Relaxed structures: Li3Al2

In Li3Al2, one Al atom in 14 was replaced by Si or Pb. All runs used one cell of 35 atoms, in which the atoms and the lattice relaxed.

Li3Al2 (R-3m), relaxed in PBE (VASP):
{"group": "R-3m", "cell": {"a": 4.449, "c": 14.097}, "sites": [["Al", "6c", 0, 0, 0.1981], ["Li", "3a", 0, 0, 0], ["Li", "6c", 0, 0, 0.4029]]}

Li3Al2 (R-3m), relaxed in SCAN (VASP):
{"group": "R-3m", "cell": {"a": 4.441, "c": 14.151}, "sites": [["Al", "6c", 0, 0, 0.1965], ["Li", "3a", 0, 0, 0], ["Li", "6c", 0, 0, 0.4027]]}

Si substituting for Al in Li3Al2 (R-3m), 1 in 14, relaxed in PBE (VASP):
{"group": "R3", "cell": {"a": 11.707, "c": 14.083}, "sites": [["Al", "3a", 0, 0, 0.8026], ["Al", "9b", 0.0494, 0.8094, 0.8654], ["Al", "9b", 0.0506, 0.8114, 0.4686], ["Al", "9b", 0.1441, 0.4271, 0.1987], ["Al", "9b", 0.1463, 0.4337, 0.8024], ["Li", "3a", 0, 0, 0.0033], ["Li", "3a", 0, 0, 0.3969], ["Li", "3a", 0, 0, 0.5965], ["Li", "9b", 0.0438, 0.8064, 0.6661], ["Li", "9b", 0.0466, 0.8149, 0.2631], ["Li", "9b", 0.0476, 0.8067, 0.0691], ["Li", "9b", 0.1404, 0.4246, 0.001], ["Li", "9b", 0.1411, 0.4299, 0.403], ["Li", "9b", 0.1445, 0.4283, 0.5974], ["Si", "3a", 0, 0, 0.1962]]}

Pb substituting for Al in Li3Al2 (R-3m), 1 in 14, relaxed in PBE (VASP):
{"group": "R3", "cell": {"a": 11.853, "c": 14.19}, "sites": [["Al", "3a", 0, 0, 0.198], ["Al", "9b", 0.0462, 0.2365, 0.4693], ["Al", "9b", 0.0499, 0.2496, 0.8704], ["Al", "9b", 0.1417, 0.7134, 0.1962], ["Al", "9b", 0.1437, 0.7138, 0.8015], ["Li", "3a", 0, 0, 0.0018], ["Li", "3a", 0, 0, 0.4009], ["Li", "3a", 0, 0, 0.5913], ["Li", "9b", 0.0473, 0.2377, 0.072], ["Li", "9b", 0.0483, 0.2427, 0.6674], ["Li", "9b", 0.0554, 0.2375, 0.266], ["Li", "9b", 0.1351, 0.7164, 0.3997], ["Li", "9b", 0.1422, 0.7142, 0.5965], ["Li", "9b", 0.1483, 0.7221, 0.999], ["Pb", "3a", 0, 0, 0.7941]]}

Pb substituting for Al in Li3Al2 (R-3m), 1 in 14, relaxed in SCAN (VASP):
{"group": "R3", "cell": {"a": 11.824, "c": 14.226}, "sites": [["Al", "3a", 0, 0, 0.8039], ["Al", "9b", 0.0467, 0.8099, 0.864], ["Al", "9b", 0.0469, 0.8087, 0.4714], ["Al", "9b", 0.133, 0.416, 0.7978], ["Al", "9b", 0.1432, 0.4301, 0.1962], ["Li", "3a", 0, 0, 0.4074], ["Li", "3a", 0, 0, 0.5992], ["Li", "3a", 0, 0, 0.9993], ["Li", "9b", 0.0478, 0.8092, 0.0703], ["Li", "9b", 0.0493, 0.8032, 0.2667], ["Li", "9b", 0.0555, 0.8142, 0.6675], ["Li", "9b", 0.1395, 0.4247, 0.9992], ["Li", "9b", 0.1426, 0.4291, 0.5953], ["Li", "9b", 0.152, 0.4296, 0.4002], ["Pb", "3a", 0, 0, 0.2046]]}
